Relaxed structures: NaSr2RuO6

One point defect at a time was put into NaSr2RuO6: Sr-on-Na antisite; Ru-on-Na antisite; Na-on-Ru antisite. The perfect cell has 40 atoms. Its lattice was held, and the atoms relaxed.

NaSr2RuO6 (P21/c), spin-polarized, relaxed in r2SCAN:
{"group": "P2_1/c", "cell": {"a": 5.654, "b": 5.833, "c": 9.823, "beta": 125.11}, "sites": [["Na", "2a", 0, 0, 0], ["O", "4e", 0.191, 0.1816, 0.4624], ["O", "4e", 0.2807, 0.7336, 0.4571], ["O", "4e", 0.3495, 0.0217, 0.2731], ["Ru", "2d", 0.5, 0, 0.5], ["Sr", "4e", 0.2367, 0.0532, 0.7478]]}

NaSr2RuO6 (P21/c), spin-polarized, relaxed in PBEsol:
{"group": "P2_1/c", "cell": {"a": 5.614, "b": 5.85, "c": 9.759, "beta": 125.03}, "sites": [["Na", "2a", 0, 0, 0], ["O", "4e", 0.1872, 0.1786, 0.4605], ["O", "4e", 0.2779, 0.7322, 0.4521], ["O", "4e", 0.357, 0.0267, 0.2737], ["Ru", "2d", 0.5, 0, 0.5], ["Sr", "4e", 0.2353, 0.0578, 0.7481]]}

A neutral Sr-on-Na antisite in NaSr2RuO6 (P21/c), 40-atom cell, spin-polarized, relaxed in r2SCAN:
{"group": "P-1", "cell": {"a": 8.124, "b": 8.124, "c": 9.823, "alpha": 113.6, "beta": 113.6, "gamma": 91.78}, "sites": [["Na", "1g", 0, 0.5, 0.5], ["Na", "2i", 0.2571, 0.2568, 0.0072], ["O", "2i", 0.0026, 0.2308, 0.0462], ["O", "2i", 0.0408, 0.7626, 0.4684], ["O", "2i", 0.0902, 0.076, 0.7287], ["O", "2i", 0.1739, 0.6614, 0.7704], ["O", "2i", 0.1907, 0.5051, 0.9633], ["O", "2i", 0.2427, 0.0806, 0.538], ["O", "2i", 0.2556, 0.4376, 0.4586], ["O", "2i", 0.2921, 0.8305, 0.2212], ["O", "2i", 0.3075, 0.9963, 0.0374], ["O", "2i", 0.4193, 0.462, 0.2801], ["O", "2i", 0.4868, 0.7513, 0.5684], ["O", "2i", 0.4913, 0.7342, 0.0444], ["Ru", "1b", 0, 0, 0.5], ["Ru", "1h", 0.5, 0.5, 0.5], ["Ru", "2i", 0.2443, 0.7513, 0.9993], ["Sr", "1f", 0.5, 0, 0.5], ["Sr", "2i", 0.134, 0.5829, 0.2439], ["Sr", "2i", 0.1392, 0.1044, 0.2448], ["Sr", "2i", 0.3359, 0.399, 0.7562], ["Sr", "2i", 0.3508, 0.9067, 0.7624]]}

A neutral Sr-on-Na antisite in NaSr2RuO6 (P21/c), 40-atom cell, spin-polarized, relaxed in PBEsol:
{"group": "P-1", "cell": {"a": 8.108, "b": 8.108, "c": 9.759, "alpha": 113.42, "beta": 113.42, "gamma": 92.36}, "sites": [["Na", "1g", 0, 0.5, 0.5], ["Na", "2i", 0.2574, 0.2563, 0.0072], ["O", "2i", 0.0018, 0.2291, 0.0492], ["O", "2i", 0.0383, 0.7611, 0.4626], ["O", "2i", 0.0907, 0.0701, 0.7292], ["O", "2i", 0.1804, 0.662, 0.7709], ["O", "2i", 0.1858, 0.5041, 0.9618], ["O", "2i", 0.2432, 0.0814, 0.5382], ["O", "2i", 0.2531, 0.4339, 0.4554], ["O", "2i", 0.2887, 0.8298, 0.2221], ["O", "2i", 0.3129, 0.9967, 0.0395], ["O", "2i", 0.4217, 0.4649, 0.28], ["O", "2i", 0.4864, 0.7516, 0.5697], ["O", "2i", 0.4922, 0.7329, 0.0496], ["Ru", "1b", 0, 0, 0.5], ["Ru", "1h", 0.5, 0.5, 0.5], ["Ru", "2i", 0.2451, 0.7509, 0.9998], ["Sr", "1f", 0.5, 0, 0.5], ["Sr", "2i", 0.1365, 0.5784, 0.2439], ["Sr", "2i", 0.1436, 0.1025, 0.2451], ["Sr", "2i", 0.3312, 0.3988, 0.7543], ["Sr", "2i", 0.3493, 0.909, 0.7617]]}

A neutral Ru-on-Na antisite in NaSr2RuO6 (P21/c), 40-atom cell, spin-polarized, relaxed in r2SCAN:
{"group": "P-1", "cell": {"a": 8.124, "b": 8.124, "c": 9.823, "alpha": 113.6, "beta": 113.6, "gamma": 91.78}, "sites": [["Na", "1g", 0, 0.5, 0.5], ["Na", "2i", 0.2487, 0.2482, 0.9965], ["O", "2i", 0.0112, 0.7543, 0.4522], ["O", "2i", 0.0141, 0.7792, 0.9742], ["O", "2i", 0.0864, 0.0596, 0.724], ["O", "2i", 0.1793, 0.6623, 0.773], ["O", "2i", 0.1951, 0.5134, 0.9773], ["O", "2i", 0.2582, 0.4478, 0.4688], ["O", "2i", 0.279, 0.0601, 0.5436], ["O", "2i", 0.3153, 0.9981, 0.0438], ["O", "2i", 0.3346, 0.8559, 0.2665], ["O", "2i", 0.4107, 0.423, 0.2724], ["O", "2i", 0.4803, 0.7739, 0.5382], ["O", "2i", 0.4975, 0.7319, 0.0487], ["Ru", "1b", 0, 0, 0.5], ["Ru", "1f", 0.5, 0, 0.5], ["Ru", "1h", 0.5, 0.5, 0.5], ["Ru", "2i", 0.2536, 0.7523, 0.0005], ["Sr", "2i", 0.1369, 0.5898, 0.2435], ["Sr", "2i", 0.1517, 0.1094, 0.2457], ["Sr", "2i", 0.3497, 0.3978, 0.7499], ["Sr", "2i", 0.3548, 0.9015, 0.7507]]}

A neutral Ru-on-Na antisite in NaSr2RuO6 (P21/c), 40-atom cell, spin-polarized, relaxed in PBEsol:
{"group": "P-1", "cell": {"a": 8.108, "b": 8.108, "c": 9.759, "alpha": 113.42, "beta": 113.42, "gamma": 92.36}, "sites": [["Na", "1g", 0, 0.5, 0.5], ["Na", "2i", 0.2479, 0.2475, 0.9947], ["O", "2i", 0.0095, 0.7516, 0.4444], ["O", "2i", 0.0158, 0.78, 0.9735], ["O", "2i", 0.0851, 0.0508, 0.7234], ["O", "2i", 0.1865, 0.6641, 0.7744], ["O", "2i", 0.1922, 0.5121, 0.9752], ["O", "2i", 0.2554, 0.4424, 0.4655], ["O", "2i", 0.2792, 0.062, 0.544], ["O", "2i", 0.3196, 0.0002, 0.0462], ["O", "2i", 0.3322, 0.8558, 0.2653], ["O", "2i", 0.4119, 0.4248, 0.271], ["O", "2i", 0.4776, 0.7731, 0.5378], ["O", "2i", 0.4997, 0.7341, 0.0564], ["Ru", "1b", 0, 0, 0.5], ["Ru", "1f", 0.5, 0, 0.5], ["Ru", "1h", 0.5, 0.5, 0.5], ["Ru", "2i", 0.2545, 0.7521, 0.9994], ["Sr", "2i", 0.1405, 0.5869, 0.2429], ["Sr", "2i", 0.1574, 0.1077, 0.2456], ["Sr", "2i", 0.346, 0.3971, 0.7469], ["Sr", "2i", 0.3544, 0.9054, 0.7493]]}

A neutral Na-on-Ru antisite in NaSr2RuO6 (P21/c), 40-atom cell, spin-polarized, relaxed in r2SCAN:
{"group": "P-1", "cell": {"a": 8.124, "b": 8.124, "c": 9.823, "alpha": 113.6, "beta": 113.6, "gamma": 91.78}, "sites": [["Na", "1a", 0, 0, 0], ["Na", "1d", 0.5, 0, 0], ["Na", "1e", 0.5, 0.5, 0], ["Na", "2i", 0.228, 0.7357, 0.4749], ["O", "2i", 0.0231, 0.5687, 0.2121], ["O", "2i", 0.025, 0.1837, 0.4717], ["O", "2i", 0.0588, 0.7466, 0.0505], ["O", "2i", 0.1795, 0.1908, 0.2746], ["O", "2i", 0.2207, 0.4881, 0.5347], ["O", "2i", 0.2318, 0.0431, 0.958], ["O", "2i", 0.2492, 0.4936, 0.0716], ["O", "2i", 0.2804, 0.0081, 0.4552], ["O", "2i", 0.3539, 0.3262, 0.7257], ["O", "2i", 0.3639, 0.9308, 0.7412], ["O", "2i", 0.4177, 0.7227, 0.955], ["O", "2i", 0.4968, 0.6825, 0.4635], ["Ru", "1c", 0, 0.5, 0], ["Ru", "2i", 0.2619, 0.2503, 0.4982], ["Sr", "2i", 0.1097, 0.6862, 0.7473], ["Sr", "2i", 0.1174, 0.146, 0.7474], ["Sr", "2i", 0.3975, 0.8506, 0.2388], ["Sr", "2i", 0.429, 0.3423, 0.2449]]}

A neutral Na-on-Ru antisite in NaSr2RuO6 (P21/c), 40-atom cell, spin-polarized, relaxed in PBEsol:
{"group": "P-1", "cell": {"a": 8.108, "b": 8.108, "c": 9.759, "alpha": 113.42, "beta": 113.42, "gamma": 92.36}, "sites": [["Na", "1a", 0, 0, 0], ["Na", "1d", 0.5, 0, 0], ["Na", "1e", 0.5, 0.5, 0], ["Na", "2i", 0.2251, 0.7317, 0.4685], ["O", "2i", 0.009, 0.5638, 0.2078], ["O", "2i", 0.029, 0.1778, 0.4715], ["O", "2i", 0.0576, 0.7485, 0.0546], ["O", "2i", 0.1821, 0.1938, 0.2736], ["O", "2i", 0.2201, 0.4841, 0.5373], ["O", "2i", 0.2294, 0.0388, 0.9519], ["O", "2i", 0.251, 0.501, 0.0831], ["O", "2i", 0.2853, 0.0072, 0.4487], ["O", "2i", 0.3561, 0.9237, 0.7372], ["O", "2i", 0.3588, 0.3164, 0.7237], ["O", "2i", 0.4069, 0.7152, 0.946], ["O", "2i", 0.4951, 0.6739, 0.4642], ["Ru", "1c", 0, 0.5, 0], ["Ru", "2i", 0.2662, 0.2487, 0.4968], ["Sr", "2i", 0.1107, 0.6912, 0.746], ["Sr", "2i", 0.1183, 0.147, 0.7476], ["Sr", "2i", 0.3959, 0.8516, 0.2263], ["Sr", "2i", 0.4349, 0.3406, 0.2409]]}
